Orthorhombic Pb2GeSeTe2 from first principles

Pb2GeSeTe2 was built from Pb2SnSeTe2 (Imm2; itself made from PbTe by substitution) by replacing Sn by Ge.

Structure relaxed by r2SCAN in a DFT program. Relaxed separately: the hybrid HSE06, PBEsol and the machine-learned potential PET-OMat-S.

Computing times, on virtual CPUs of a shared AMD EPYC server
Method | k-points | One run
r2SCAN | 9×9×9 | 4 min on 1 CPU
PBEsol | 9×9×9 | 2.6 min on 1 CPU
DD-r2SCANH | 5×5×5 | 62 s on 4 CPUs
HSE06 | 9×9×9 | 2 min on 16 CPUs
PET-OMat-S | n/a | under 1 s on 1 CPU
One run is the wall time to compute the 6-atom cell from scratch, at fixed geometry with those k-points, plus any analysis of its bands, orbitals and charges, which differs between methods. One run of DD-r2SCANH leaves out the run for its permittivity.

A machine-learned potential finds that this structure, once disturbed, distorts and gains at least 6 meV per atom. Spin-orbit coupling is left out of the properties listed below, though the crystal holds Pb and Te.

Property | r2SCAN | HSE06 | PBEsol | PET-OMat-S
Band gap (eV) | 0.84 | 0.95 | 0.34 | n/a
Formation energy (eV/atom) | −0.361 | −0.335 | −0.300 | −0.325
Volume per atom (Å³) | 31.07 | 30.70 | 29.24 | 31.55
Harmonic-mean electron mass (m_e) | 0.148 | 0.151 | 0.117 | n/a

In r2SCAN the gap is direct; the conduction edge is mainly Ge p and Pb p.

At 0 K, PET-OMat-S finds it unstable, with imaginary vibration at the zone centre (down to 77i cm⁻¹).

The crystal is orthorhombic (Imm2). Its primitive cell in POSCAR format:
Pb2GeSeTe2
1.0
-4.367 0 0
0 6.2232 0
2.1835 -3.1116 -6.8595
Se Ge Te Pb
1 1 2 2
Direct
0.6671 0.6671 0.3342
0.3356 0.8356 0.6712
0.9696 0.9696 0.9392
0.3296 0.3296 0.6592
0.0243 0.5243 0.0486
0.6739 0.1739 0.3478

Ge has 4 Te at 2.85 to 3.11 Å.